Relaxed structures: Nb4Ir3Rh

In Nb4Ir3Rh, every Ir atom was replaced by Ni, Cu or Pt. Each began in the structure of Nb4Ir3Rh, and the atoms and the lattice relaxed within its symmetry.

Nb4Ir3Rh (Pmmm), relaxed in r2SCAN:
{"group": "Pmmm", "cell": {"a": 3.863, "b": 4.049, "c": 8.072}, "sites": [["Ir", "1h", 0.5, 0.5, 0.5], ["Ir", "2s", 0.5, 0, 0.2487], ["Nb", "1a", 0, 0, 0], ["Nb", "1c", 0, 0, 0.5], ["Nb", "2r", 0, 0.5, 0.2511], ["Rh", "1f", 0.5, 0.5, 0]]}

Nb4Ir3Rh (Pmmm), relaxed in PBEsol:
{"group": "Pmmm", "cell": {"a": 3.848, "b": 4.017, "c": 8.019}, "sites": [["Ir", "1h", 0.5, 0.5, 0.5], ["Ir", "2s", 0.5, 0, 0.2488], ["Nb", "1a", 0, 0, 0], ["Nb", "1c", 0, 0, 0.5], ["Nb", "2r", 0, 0.5, 0.2508], ["Rh", "1f", 0.5, 0.5, 0]]}

Nb4Ir3Rh (Pmmm), relaxed in r2SCAN+rVV10:
{"group": "Pmmm", "cell": {"a": 3.855, "b": 4.036, "c": 8.049}, "sites": [["Ir", "1h", 0.5, 0.5, 0.5], ["Ir", "2s", 0.5, 0, 0.2488], ["Nb", "1a", 0, 0, 0], ["Nb", "1c", 0, 0, 0.5], ["Nb", "2r", 0, 0.5, 0.251], ["Rh", "1f", 0.5, 0.5, 0]]}

Nb4Ir3Rh (Pmmm), relaxed in HSE06:
{"group": "Pmmm", "cell": {"a": 3.851, "b": 4.014, "c": 8.06}, "sites": [["Ir", "1h", 0.5, 0.5, 0.5], ["Ir", "2s", 0.5, 0, 0.2489], ["Nb", "1a", 0, 0, 0], ["Nb", "1c", 0, 0, 0.5], ["Nb", "2r", 0, 0.5, 0.2511], ["Rh", "1f", 0.5, 0.5, 0]]}

Nb4Ni3Rh (Pmmm), relaxed in PBEsol:
{"group": "Pmmm", "cell": {"a": 3.811, "b": 3.867, "c": 7.695}, "sites": [["Nb", "1a", 0, 0, 0], ["Nb", "1c", 0, 0, 0.5], ["Nb", "2r", 0, 0.5, 0.2564], ["Ni", "1h", 0.5, 0.5, 0.5], ["Ni", "2s", 0.5, 0, 0.2546], ["Rh", "1f", 0.5, 0.5, 0]]}

Nb4Ni3Rh (Pmmm), relaxed in r2SCAN+rVV10:
{"group": "Pmmm", "cell": {"a": 3.827, "b": 3.874, "c": 7.721}, "sites": [["Nb", "1a", 0, 0, 0], ["Nb", "1c", 0, 0, 0.5], ["Nb", "2r", 0, 0.5, 0.2564], ["Ni", "1h", 0.5, 0.5, 0.5], ["Ni", "2s", 0.5, 0, 0.2552], ["Rh", "1f", 0.5, 0.5, 0]]}

Nb4Ni3Rh (Pmmm), relaxed in HSE06:
{"group": "Pmmm", "cell": {"a": 3.839, "b": 3.878, "c": 7.672}, "sites": [["Nb", "1a", 0, 0, 0], ["Nb", "1c", 0, 0, 0.5], ["Nb", "2r", 0, 0.5, 0.2557], ["Ni", "1h", 0.5, 0.5, 0.5], ["Ni", "2s", 0.5, 0, 0.2557], ["Rh", "1f", 0.5, 0.5, 0]]}

Nb4Cu3Rh (Pmmm), relaxed in PBEsol:
{"group": "Pmmm", "cell": {"a": 3.852, "b": 3.919, "c": 7.77}, "sites": [["Cu", "1h", 0.5, 0.5, 0.5], ["Cu", "2r", 0, 0.5, 0.2524], ["Nb", "1a", 0, 0, 0], ["Nb", "1c", 0, 0, 0.5], ["Nb", "2s", 0.5, 0, 0.2509], ["Rh", "1f", 0.5, 0.5, 0]]}

Nb4Cu3Rh (Pmmm), relaxed in r2SCAN+rVV10:
{"group": "Pmmm", "cell": {"a": 3.864, "b": 3.933, "c": 7.802}, "sites": [["Cu", "1h", 0.5, 0.5, 0.5], ["Cu", "2r", 0, 0.5, 0.2528], ["Nb", "1a", 0, 0, 0], ["Nb", "1c", 0, 0, 0.5], ["Nb", "2s", 0.5, 0, 0.2509], ["Rh", "1f", 0.5, 0.5, 0]]}

Nb4Cu3Rh (Pmmm), relaxed in HSE06:
{"group": "Pmmm", "cell": {"a": 3.908, "b": 3.98, "c": 7.695}, "sites": [["Cu", "1h", 0.5, 0.5, 0.5], ["Cu", "2r", 0, 0.5, 0.2528], ["Nb", "1a", 0, 0, 0], ["Nb", "1c", 0, 0, 0.5], ["Nb", "2s", 0.5, 0, 0.2473], ["Rh", "1f", 0.5, 0.5, 0]]}

Nb4Pt3Rh (Pmmm), relaxed in PBEsol:
{"group": "Pmmm", "cell": {"a": 3.949, "b": 4.032, "c": 7.888}, "sites": [["Nb", "1a", 0, 0, 0], ["Nb", "1c", 0, 0, 0.5], ["Nb", "2s", 0.5, 0, 0.2469], ["Pt", "1h", 0.5, 0.5, 0.5], ["Pt", "2r", 0, 0.5, 0.25], ["Rh", "1f", 0.5, 0.5, 0]]}

Nb4Pt3Rh (Pmmm), relaxed in r2SCAN+rVV10:
{"group": "Pmmm", "cell": {"a": 3.964, "b": 4.046, "c": 7.913}, "sites": [["Nb", "1a", 0, 0, 0], ["Nb", "1c", 0, 0, 0.5], ["Nb", "2s", 0.5, 0, 0.247], ["Pt", "1h", 0.5, 0.5, 0.5], ["Pt", "2r", 0, 0.5, 0.25], ["Rh", "1f", 0.5, 0.5, 0]]}

Nb4Pt3Rh (Pmmm), relaxed in HSE06:
{"group": "Pmmm", "cell": {"a": 3.962, "b": 4.052, "c": 7.873}, "sites": [["Nb", "1a", 0, 0, 0], ["Nb", "1c", 0, 0, 0.5], ["Nb", "2s", 0.5, 0, 0.2471], ["Pt", "1h", 0.5, 0.5, 0.5], ["Pt", "2r", 0, 0.5, 0.2503], ["Rh", "1f", 0.5, 0.5, 0]]}

Nb4Cu3Rh (Pmmm), held on the lattice of Nb4Ir3Rh, relaxed in r2SCAN:
{"group": "Pmmm", "cell": {"a": 3.864, "b": 4.049, "c": 8.072}, "sites": [["Cu", "1h", 0.5, 0.5, 0.5], ["Cu", "2s", 0.5, 0, 0.2499], ["Nb", "1a", 0, 0, 0], ["Nb", "1c", 0, 0, 0.5], ["Nb", "2r", 0, 0.5, 0.2506], ["Rh", "1f", 0.5, 0.5, 0]]}

Nb4Cu3Rh (Pmmm), held on the lattice of Nb4Ir3Rh, relaxed in PBEsol:
{"group": "Pmmm", "cell": {"a": 3.848, "b": 4.017, "c": 8.019}, "sites": [["Cu", "1h", 0.5, 0.5, 0.5], ["Cu", "2s", 0.5, 0, 0.2497], ["Nb", "1a", 0, 0, 0], ["Nb", "1c", 0, 0, 0.5], ["Nb", "2r", 0, 0.5, 0.2504], ["Rh", "1f", 0.5, 0.5, 0]]}

Nb4Cu3Rh (Pmmm), held on the lattice of Nb4Ir3Rh, relaxed in r2SCAN+rVV10:
{"group": "Pmmm", "cell": {"a": 3.855, "b": 4.036, "c": 8.049}, "sites": [["Cu", "1h", 0.5, 0.5, 0.5], ["Cu", "2s", 0.5, 0, 0.2499], ["Nb", "1a", 0, 0, 0], ["Nb", "1c", 0, 0, 0.5], ["Nb", "2r", 0, 0.5, 0.2509], ["Rh", "1f", 0.5, 0.5, 0]]}

Nb4Cu3Rh (Pmmm), held on the lattice of Nb4Ir3Rh, relaxed in HSE06:
{"group": "Pmmm", "cell": {"a": 3.851, "b": 4.014, "c": 8.06}, "sites": [["Cu", "1h", 0.5, 0.5, 0.5], ["Cu", "2s", 0.5, 0, 0.2488], ["Nb", "1a", 0, 0, 0], ["Nb", "1c", 0, 0, 0.5], ["Nb", "2r", 0, 0.5, 0.2489], ["Rh", "1f", 0.5, 0.5, 0]]}
